Relaxed structures: TiNb7N8

One point defect at a time was put into TiNb7N8: N vacancy (site 1 of 4); N vacancy (site 3 of 4). The perfect cell has 32 atoms. Its lattice was held, and the atoms relaxed.

TiNb7N8 (Pmm2), relaxed in PBEsol (Quantum ESPRESSO):
{"group": "Pmm2", "cell": {"a": 2.951, "b": 10.904, "c": 5.117}, "sites": [["N", "2g", 0, 0.1234, 0.4977], ["N", "2g", 0, 0.3739, 0.4994], ["N", "2h", 0.5, 0.1228, 0.0027], ["N", "2h", 0.5, 0.3739, 0], ["Nb", "1b", 0, 0.5, 0.1668], ["Nb", "1c", 0.5, 0, 0.6687], ["Nb", "1d", 0.5, 0.5, 0.6664], ["Nb", "2g", 0, 0.247, 0.8333], ["Nb", "2h", 0.5, 0.247, 0.3323], ["Ti", "1a", 0, 0, 0.1672]]}

A neutral N vacancy (site 1 of 4) in TiNb7N8 (Pmm2), 32-atom cell, relaxed in r2SCAN (VASP):
31
Lattice="-5.9291 0 0 2.9645 0 5.1398 0 11.0462 0" pbc="T T T"
N 0 6.941 0.001
Nb -4.45 2.72 0.847
Nb -1.479 2.72 0.847
Nb -4.436 8.335 0.865
Nb -1.493 8.335 0.865
Nb -2.965 5.531 1.714
Nb 0 5.531 1.714
Nb -2.965 11.027 1.72
Nb 0 11.019 1.729
N -4.442 1.365 2.574
N -1.487 1.365 2.574
N -4.446 4.132 2.569
N -1.483 4.132 2.569
N -1.477 6.915 2.577
N 1.477 6.915 2.577
N -1.482 9.669 2.589
N 1.482 9.669 2.589
Nb -2.965 2.722 3.429
Nb 0 2.731 3.423
Nb -2.965 8.33 3.415
Nb 0 8.321 3.436
Ti -1.446 0.014 4.278
Ti 1.446 0.014 4.278
Nb -1.483 5.532 4.284
Nb 1.483 5.532 4.284
N -2.965 1.321 5.123
N 0 1.359 5.124
N -2.965 4.13 5.136
N 0 4.134 5.138
N 0 6.914 5.13
N 0 9.678 5.128

A neutral N vacancy (site 1 of 4) in TiNb7N8 (Pmm2), 32-atom cell, relaxed in PBEsol (Quantum ESPRESSO):
31
Lattice="-5.9014 0 0 2.9507 0 5.1171 0 10.9044 0" pbc="T T T"
N -2.951 4.08 0
N 0 6.857 0.002
Nb -4.43 2.683 0.844
Nb -1.472 2.683 0.844
Nb -4.415 8.228 0.863
Nb -1.487 8.228 0.863
Nb -2.951 5.46 1.707
Nb 0 5.46 1.705
Nb -2.951 10.887 1.708
Nb 0 10.88 1.719
N -1.479 1.347 2.565
N 1.479 1.347 2.565
N -4.425 4.079 2.557
N -1.477 4.079 2.557
N -1.471 6.824 2.564
N 1.471 6.824 2.564
N -1.475 9.55 2.581
N 1.475 9.55 2.581
Nb -2.951 2.686 3.415
Nb 0 2.697 3.409
Nb -2.951 8.221 3.401
Nb 0 8.214 3.421
Ti -1.441 0.013 4.258
Ti 1.441 0.013 4.258
Nb -1.477 5.462 4.265
Nb 1.477 5.462 4.265
N -2.951 1.293 5.097
N 0 1.341 5.099
N -2.951 4.077 5.114
N 0 6.824 5.109
N 0 9.559 5.103

A neutral N vacancy (site 3 of 4) in TiNb7N8 (Pmm2), 32-atom cell, relaxed in r2SCAN (VASP):
31
Lattice="-5.9291 0 0 2.9645 0 5.1398 0 11.0462 0" pbc="T T T"
N -2.965 4.133 0.001
N 0.001 4.133 0.001
N -2.955 6.916 0.004
N -0.009 6.916 0.004
Nb -4.447 8.343 0.842
Nb -4.447 2.718 0.864
Nb -1.482 2.724 0.864
Nb -1.482 8.323 0.852
Nb -2.966 5.532 1.713
Nb 0.001 5.532 1.713
Nb -2.957 11.017 1.685
Nb -0.008 11.017 1.685
N 1.482 1.328 2.582
N -1.482 1.359 2.594
N -1.482 4.131 2.575
N 1.482 4.13 2.574
N -1.482 6.916 2.564
N 1.482 6.947 2.572
N -1.482 9.672 2.573
Nb -2.967 2.72 3.436
Nb 0.002 2.72 3.436
Nb -2.949 8.342 3.439
Nb -0.016 8.342 3.439
Ti 1.482 0.015 4.313
Nb -1.482 5.535 4.282
Nb 1.482 5.535 4.279
Ti -1.482 11.028 4.266
N -2.961 1.357 5.127
N -0.003 1.357 5.127
N -2.972 9.682 5.124
N 0.008 9.682 5.124

A neutral N vacancy (site 3 of 4) in TiNb7N8 (Pmm2), 32-atom cell, relaxed in PBEsol (Quantum ESPRESSO):
31
Lattice="-5.9014 0 0 2.9507 0 5.1171 0 10.9044 0" pbc="T T T"
N -5.9 4.079 0.001
N -2.952 4.079 0.001
N -2.943 6.825 0.003
N -0.008 6.825 0.003
Nb -4.426 8.236 0.836
Nb -1.475 8.217 0.848
Nb -4.426 2.681 0.861
Nb -1.475 2.689 0.859
Nb -2.952 5.462 1.706
Nb 0.002 5.462 1.706
Nb -2.942 10.879 1.68
Nb -0.009 10.879 1.68
N -1.475 1.342 2.584
N 1.475 1.304 2.575
N -1.475 4.078 2.563
N 1.475 4.077 2.562
N -1.475 6.825 2.553
N 1.475 6.862 2.559
N -1.475 9.552 2.564
Nb -2.954 2.684 3.42
Nb 0.003 2.684 3.42
Nb -2.936 8.232 3.421
Nb -0.015 8.232 3.421
Ti 1.475 0.014 4.295
Nb -1.475 5.464 4.263
Nb 1.475 5.464 4.261
Ti -1.475 10.887 4.252
N -2.947 1.339 5.104
N -0.004 1.339 5.104
N -2.958 9.562 5.098
N 0.007 9.562 5.098
